Relaxed structures: Mo5Si3

Biaxial strain was applied to Mo5Si3 in the (110) plane. Positive strain is tensile. The atoms and the rest of the lattice relaxed, so that the only stress is the imposed one.

Mo5Si3 (I4/mcm), relaxed in PBEsol (VASP):
{"group": "I4/mcm", "cell": {"a": 9.612, "c": 4.87}, "sites": [["Mo", "4b", 0, 0.5, 0.25], ["Mo", "16k", 0.0768, 0.2243, 0.5], ["Si", "4a", 0, 0, 0.25], ["Si", "8h", 0.1675, 0.3325, 0]]}

Mo5Si3 (I4/mcm), +1.5% biaxial strain in the (110) plane, relaxed in PBEsol (VASP):
{"group": "Fmmm", "cell": {"a": 4.943, "b": 13.454, "c": 13.797}, "sites": [["Mo", "8g", 0.2497, 0, 0.5], ["Mo", "16m", 0, 0.0995, 0.1758], ["Mo", "16m", 0, 0.1763, 0.4002], ["Si", "8f", 0.25, 0.25, 0.25], ["Si", "8h", 0, 0.1677, 0], ["Si", "8i", 0, 0, 0.333]]}

Mo5Si3 (I4/mcm), +3% biaxial strain in the (110) plane, relaxed in PBEsol (VASP):
{"group": "Fmmm", "cell": {"a": 5.016, "b": 13.321, "c": 14.001}, "sites": [["Mo", "8g", 0.2493, 0, 0.5], ["Mo", "16m", 0, 0.0993, 0.1751], ["Mo", "16m", 0, 0.1765, 0.3995], ["Si", "8f", 0.25, 0.25, 0.25], ["Si", "8h", 0, 0.168, 0], ["Si", "8i", 0, 0, 0.3334]]}

Mo5Si3 (I4/mcm), +4.5% biaxial strain in the (110) plane, relaxed in PBEsol (VASP):
{"group": "Fmmm", "cell": {"a": 5.089, "b": 13.185, "c": 14.205}, "sites": [["Mo", "8g", 0.2486, 0, 0.5], ["Mo", "16m", 0, 0.0991, 0.1743], ["Mo", "16m", 0, 0.1768, 0.3985], ["Si", "8f", 0.25, 0.25, 0.25], ["Si", "8h", 0, 0.1685, 0], ["Si", "8i", 0, 0, 0.3338]]}

Mo5Si3 (I4/mcm), +4.5% biaxial strain in the (110) plane, other dimensions held, relaxed in PBEsol (VASP):
{"group": "Fmmm", "cell": {"a": 5.089, "b": 13.593, "c": 14.205}, "sites": [["Mo", "8g", 0.2498, 0, 0.5], ["Mo", "16m", 0, 0.0989, 0.1752], ["Mo", "16m", 0, 0.1762, 0.3998], ["Si", "8f", 0.25, 0.25, 0.25], ["Si", "8h", 0, 0.1677, 0], ["Si", "8i", 0, 0, 0.3339]]}
